Relaxed structures: Al3Ga3As4Bi2

One point defect at a time was put into Al3Ga3As4Bi2: Ga-on-As antisite (site 2 of 2); As interstitial. The perfect cell has 48 atoms. Its lattice was held, and the atoms relaxed.

Al3Ga3As4Bi2 (Cm), relaxed in r2SCAN:
{"group": "Cm", "cell": {"a": 7.22, "b": 12.495, "c": 7.219, "beta": 109.6}, "sites": [["Al", "2a", 0.0209, 0, 0.9831], ["Al", "4b", 0.4905, 0.3205, 0.5077], ["As", "4b", 0.1241, 0.3312, 0.3751], ["As", "4b", 0.1263, 0.1695, 0.8741], ["Bi", "2a", 0.121, 0, 0.3758], ["Bi", "2a", 0.1263, 0.5, 0.8773], ["Ga", "2a", 0.0136, 0.5, 0.4837], ["Ga", "4b", 0.4933, 0.1785, 0.0081]]}

A neutral Ga-on-As antisite (site 2 of 2) in Al3Ga3As4Bi2 (Cm), 48-atom cell, spin-polarized, relaxed in r2SCAN:
48
Lattice="2.0801 -6.2477 -8.8487 -2.0801 -6.2477 8.8487 -10.4044 -6.2477 -2.9505" pbc="T T T"
Al -8.321 -12.477 -11.556
Ga -6.229 -10.266 -8.925
Bi -6.218 -12.508 -7.389
As -6.242 -8.358 -7.36
As -2.099 -8.356 -7.372
Al -8.327 -8.49 -5.997
Ga -4.168 -8.484 -5.98
Al -0.02 -8.505 -6
Ga -8.335 -12.505 -5.708
Al -4.151 -12.516 -5.664
As -8.268 -14.607 -4.426
As -8.336 -10.391 -4.434
As -4.179 -10.396 -4.432
Bi -4.132 -6.255 -4.416
Bi -0.025 -6.256 -4.445
Al -6.259 -10.254 -3.06
Ga -2.084 -10.172 -3.077
Al -6.216 -14.741 -3.045
Ga -6.266 -6.25 -2.763
Al -2.073 -6.213 -2.666
Bi -10.353 -12.548 -1.519
Bi -6.249 -12.493 -1.502
Bi -2.064 -12.436 -1.502
As -10.428 -8.362 -1.471
As -6.304 -8.359 -1.482
As -6.24 -4.143 -1.475
As -10.373 -16.612 -1.445
Ga -2.085 -8.387 -1.424
As -2.075 -4.082 -1.439
Ga -0.011 -8.524 -0.195
Ga -8.364 -8.479 -0.097
Al -4.219 -8.51 -0.145
Al -4.171 -4.005 -0.09
Ga 0.009 -4.036 -0.064
Al -8.31 -12.484 0.237
Ga -4.158 -12.494 0.19
Bi -4.177 -6.269 1.434
As -8.315 -10.369 1.489
As -4.171 -10.388 1.485
Al -10.412 -10.243 2.837
Al -2.074 -10.245 2.835
Ga -6.238 -10.27 2.867
Ga -2.063 -6.263 3.097
Bi -10.429 -12.487 4.391
As -2.073 -8.356 4.418
As -2.076 -4.165 4.395
As -6.206 -8.376 4.452
Ga -4.129 -8.449 5.823

A neutral Ga-on-As antisite (site 2 of 2) in Al3Ga3As4Bi2 (Cm), 48-atom cell, spin-polarized, relaxed in PBE:
48
Lattice="2.1023 -6.3262 -8.9694 -2.1023 -6.3262 8.9694 -10.5195 -6.3262 -2.9916" pbc="T T T"
Al -8.418 -12.635 -11.709
Ga -6.299 -10.391 -9.048
Bi -6.28 -12.664 -7.492
As -6.317 -8.456 -7.462
As -2.119 -8.471 -7.473
Al -8.42 -8.596 -6.079
Ga -4.217 -8.598 -6.061
Al -0.021 -8.613 -6.081
Ga -8.426 -12.662 -5.791
Al -4.199 -12.673 -5.739
As -8.352 -14.796 -4.491
As -8.424 -10.517 -4.497
As -4.232 -10.534 -4.489
Bi -4.165 -6.338 -4.473
Bi -0.031 -6.333 -4.511
Al -6.283 -14.926 -3.087
Al -6.331 -10.385 -3.102
Ga -2.106 -10.283 -3.118
Ga -6.332 -6.331 -2.803
Al -2.087 -6.278 -2.696
Bi -10.458 -12.714 -1.55
As -10.493 -16.826 -1.469
Bi -6.324 -12.651 -1.524
Bi -2.081 -12.583 -1.524
As -10.55 -8.46 -1.49
As -6.373 -8.472 -1.503
As -6.304 -4.192 -1.499
As -2.101 -4.131 -1.456
Ga -2.132 -8.469 -1.439
Ga -0.013 -8.645 -0.213
Ga -8.46 -8.59 -0.096
Al -4.278 -8.625 -0.139
Al -4.218 -4.059 -0.091
Ga 0.01 -4.084 -0.06
Ga -4.201 -12.656 0.192
Al -8.407 -12.64 0.242
As -8.409 -10.507 1.51
As -4.212 -10.519 1.507
Bi -4.226 -6.351 1.453
Al -10.523 -10.374 2.874
Ga -6.307 -10.398 2.912
Al -2.094 -10.373 2.874
Ga -2.076 -6.34 3.136
Bi -10.55 -12.644 4.45
As -6.277 -8.474 4.514
As -2.089 -8.464 4.475
As -2.091 -4.213 4.454
Ga -4.172 -8.551 5.905

A neutral As interstitial in Al3Ga3As4Bi2 (Cm), 48-atom cell, relaxed in r2SCAN:
49
Lattice="2.0801 -6.2477 -8.8487 -2.0801 -6.2477 8.8487 -10.4044 -6.2477 -2.9505" pbc="T T T"
Al -8.35 -12.489 -11.629
Ga -6.298 -10.106 -9.099
Bi -6.039 -12.434 -7.767
As -2.155 -8.378 -7.483
As -6.294 -8.347 -7.393
Bi -8.669 -13.466 -6.867
Ga -4.188 -8.46 -6.052
Al -8.368 -8.524 -6.019
Al -0.16 -8.387 -6.028
Al -4.554 -12.484 -5.455
As -0.547 -6.162 -4.851
Ga -7.164 -12.479 -4.731
Bi -4.207 -6.225 -4.499
As -8.372 -10.317 -4.357
As -4.19 -10.298 -4.415
As -8.317 -14.831 -4.155
Al -6.261 -10.161 -3.058
Ga -2.111 -10.243 -3.052
Al -6.157 -14.737 -2.967
Al -2.037 -6.212 -2.89
Ga -6.326 -6.209 -2.845
As -10.51 -16.636 -1.478
Bi -10.505 -12.458 -1.458
Bi -2.129 -12.48 -1.508
Bi -6.307 -12.434 -1.488
As -10.501 -8.34 -1.488
As -6.213 -8.292 -1.535
As -2.081 -8.289 -1.541
As -6.236 -4.155 -1.482
As -2.108 -4.169 -1.514
Ga -8.324 -8.55 -0.262
Al -4.17 -8.361 -0.13
Al -4.182 -4.109 -0.093
Ga -0.073 -4.003 -0.096
Ga -0.105 -8.442 -0.037
Al -8.387 -12.462 0.215
Ga -4.219 -12.465 0.169
As -4.205 -10.312 1.378
As -8.364 -10.329 1.454
Bi -4.426 -6.249 1.575
Al -2.201 -10.281 2.835
Al -10.476 -10.2 2.8
Ga -6.257 -10.243 2.796
Ga -2.243 -6.251 3.122
Bi -10.478 -12.488 4.317
As -6.23 -8.41 4.443
As -2.115 -8.388 4.409
As -2.163 -4.104 4.381
Ga -4.16 -8.483 5.811

A neutral As interstitial in Al3Ga3As4Bi2 (Cm), 48-atom cell, relaxed in PBE:
49
Lattice="2.1023 -6.3262 -8.9694 -2.1023 -6.3262 8.9694 -10.5195 -6.3262 -2.9916" pbc="T T T"
Al -8.461 -12.651 -11.765
Ga -6.374 -10.215 -9.217
Bi -6.009 -12.56 -7.837
As -2.197 -8.478 -7.59
As -6.378 -8.434 -7.489
Bi -8.669 -13.738 -6.975
Al -8.478 -8.626 -6.117
Ga -4.249 -8.571 -6.129
Al -0.202 -8.494 -6.103
Al -4.449 -12.629 -5.55
Ga -7.109 -12.583 -4.814
As -0.49 -6.276 -4.837
As -8.469 -10.442 -4.461
As -4.253 -10.423 -4.456
Bi -4.238 -6.308 -4.546
As -8.489 -15.026 -4.323
Al -6.281 -14.842 -3.09
Ga -2.141 -10.374 -3.08
Al -6.369 -10.245 -3.098
Ga -6.379 -6.268 -2.862
Al -2.061 -6.304 -2.901
As -6.333 -4.131 -1.562
As -10.634 -16.86 -1.486
Bi -10.597 -12.618 -1.492
Bi -6.398 -12.558 -1.519
Bi -2.146 -12.645 -1.528
As -10.647 -8.434 -1.482
As -6.309 -8.381 -1.521
As -2.142 -8.402 -1.547
As -2.135 -4.223 -1.536
Ga -8.454 -8.657 -0.22
Al -4.234 -8.498 -0.12
Al -4.254 -4.114 -0.145
Ga -0.07 -4.044 -0.094
Ga -0.144 -8.563 -0.036
Al -8.484 -12.618 0.227
Ga -4.273 -12.62 0.159
As -4.241 -10.46 1.42
As -8.477 -10.482 1.498
Bi -4.442 -6.302 1.529
Ga -6.328 -10.379 2.846
Al -10.616 -10.44 2.851
Al -2.219 -10.446 2.903
Ga -2.252 -6.326 3.139
Bi -10.597 -12.698 4.416
As -2.192 -4.157 4.436
As -6.299 -8.505 4.497
As -2.146 -8.494 4.45
Ga -4.205 -8.597 5.89
